YFe6Ga6 (Immm)

The starting structure is Materials Project mp-1104485.

Method
VASP relaxed the atoms and the lattice in PBE, with PBE PAW potentials (Fe_pv, Ga_d, Y_sv), a 520 eV cutoff, Gaussian smearing of 0.1 eV and 6×6×6 k-points along the computed cell's own vectors. The spins are collinear and spin–orbit coupling is left out, so no moment has an orbital part. An atom's moment is the part within a sphere round it, so the atoms' moments needn't add up to the cell's. In a test, such moments on V to Ni lay typically 0.2 to 0.4 μB from measured ordered moments. In a test, a search of spin orders like the one below ended with antiparallel spins for three in four known antiferromagnets, and with parallel ones for seven in eight ferromagnets.

Computing times, on virtual CPUs of a shared Intel Xeon server
Method | k-points | Work | Runs | Total CPU time
PBE (VASP) | 6×6×6 | 1 cell of 13 atoms, relaxed | 6 | 6.1 h
A total includes any relaxation, mostly from another method's geometry, and further runs for band edges, spin states, other properties or references, whose cells and meshes can differ.

The PBE formation energy is against the pure elements, each relaxed by the same method, and has no fitted corrections. In a test on known compounds, such values lay typically 0.05 eV per atom from measured enthalpies, and over 0.18 in one case of ten. It doesn't show whether the crystal is stable against other compounds.

Structure
The crystal is orthorhombic (Immm). Its 13-atom cell in JSON:
{"lattice_angstrom": [[-2.5142, 4.255, 4.3285], [2.5142, -4.255, 4.3285], [2.5142, 4.255, -4.3285]], "species": ["Fe", "Fe", "Fe", "Fe", "Fe", "Fe", "Ga", "Ga", "Ga", "Ga", "Ga", "Ga", "Y"], "fractional": [[0.7567, 0.5, 0.2567], [0.2433, 0.5, 0.7433], [0.0, 0.0, 0.5], [0.0, 0.5, 0.0], [0.5, 0.0, 0.0], [0.5, 0.5, 0.5], [0.3328, 0.0, 0.3328], [0.6672, 0.0, 0.6672], [0.6556, 0.6556, 0.0], [0.3444, 0.3444, 0.0], [0.184, 0.684, 0.5], [0.816, 0.316, 0.5], [0.0, 0.0, 0.0]]}

Spin moments in μB, in the same order of atoms:
PBE: 1.98 1.98 1.93 1.93 1.93 1.93 −0.05 −0.05 −0.06 −0.06 −0.07 −0.07 −0.19

Results
Property | Method and value
Net spin moment of the 13-atom cell | PBE gives 10.97 μB
Formation energy | PBE gives −0.315 eV/atom
Volume | PBE gives 14.25 Å³ per atom

In PBE the state given has parallel spins, and no gap or one of under 0.1 eV. Its spins started with sizes of 3 μB on Fe. The crystal was first relaxed from a start with parallel spins, and two other patterns of signs were then tried at that geometry. The first state is the one given. The nearest other had antiparallel spins that cancel, and lay 23 meV per atom of Fe above it. An order that wasn't tried may lie lower. The relaxation kept the symmetry of the atoms and their starting spins. Any distortions of under 0.02 Å were then averaged out.